Crystal record: CuNiF4 (Cmmm)

The starting structure is that of NiF2 (Pnnm), with 1/2 of the Ni replaced by Cu in one ordered arrangement.

How was it computed?
We optimised the atoms and lattice with plane-wave PBE in GPAW, keeping the symmetry. For comparison we relaxed it with the machine-learned potential PET-OMat-S.

Computing times, on virtual CPUs of a shared server
Method | k-points | One run
PBE (GPAW) | 8×12×8 | 4.4 min on 8 CPUs
PET-OMat-S | n/a | under 1 s on 1 CPU
One run is the wall time to compute the 6-atom cell from scratch, at fixed geometry with those k-points, plus any analysis of its bands, orbitals and charges, which differs between methods.

A machine-learned potential finds that this structure, once disturbed, distorts and gains at least 18 meV per atom. PBE often misses the gap of magnetic compounds like this one. The spins were started parallel, and another order may lie lower.

Where are the atoms?
data_CuNiF4
_symmetry_space_group_name_H-M 'Cmmm'
_symmetry_Int_Tables_number 65
_cell_length_a 6.653
_cell_length_b 6.795
_cell_length_c 3.114
_cell_angle_alpha 90
_cell_angle_beta 90
_cell_angle_gamma 90
loop_
_atom_site_label
_atom_site_fract_x
_atom_site_fract_y
_atom_site_fract_z
F1 0.2993 0 0
F2 0 0.1905 0.5
Ni1 0 0 0
Cu1 0 0.5 0.5

What is known of its stability?
At 0 K, PET-OMat-S finds it unstable, with imaginary vibration at the zone centre (down to 206i cm⁻¹).

What does the calculation predict?
Property | Method and value
Volume per atom (Å³) | PET-OMat-S gives 11.56